Relaxed structures: Pb3O4

In Pb3O4, a fraction x of the Pb atoms was replaced by Sn. Every composition used one cell of 28 atoms with 12 of these sites, and the atoms and the lattice relaxed.

SnPb5O8 (P42212), relaxed in r2SCAN:
{"group": "P4_22_12", "cell": {"a": 8.85, "c": 6.496}, "sites": [["O", "4e", 0.1653, 0.1653, 0], ["O", "4f", 0.1708, 0.1708, 0.5], ["O", "8g", 0.0958, 0.872, 0.7608], ["Pb", "2b", 0, 0, 0.5], ["Pb", "8g", 0.1441, 0.3372, 0.7524], ["Sn", "2a", 0, 0, 0]]}

Sn2PbO4 (P42/mbc), relaxed in r2SCAN:
{"group": "P4_2/mbc", "cell": {"a": 8.811, "c": 6.469}, "sites": [["O", "8g", 0.1745, 0.3255, 0.25], ["O", "8h", 0.099, 0.6357, 0], ["Pb", "4d", 0, 0.5, 0.25], ["Sn", "8h", 0.1524, 0.1683, 0]]}

Sn3O4 (P42/mbc), relaxed in PBEsol:
{"group": "P4_2/mbc", "cell": {"a": 8.621, "c": 6.254}, "sites": [["O", "8g", 0.1695, 0.3305, 0.25], ["O", "8h", 0.0989, 0.6278, 0], ["Sn", "4d", 0, 0.5, 0.25], ["Sn", "8h", 0.1455, 0.1646, 0]]}

Sn3O4 (P42/mbc), relaxed in r2SCAN:
{"group": "P4_2/mbc", "cell": {"a": 8.68, "c": 6.221}, "sites": [["O", "8g", 0.1686, 0.3314, 0.25], ["O", "8h", 0.1002, 0.6245, 0], ["Sn", "4d", 0, 0.5, 0.25], ["Sn", "8h", 0.1482, 0.1657, 0]]}
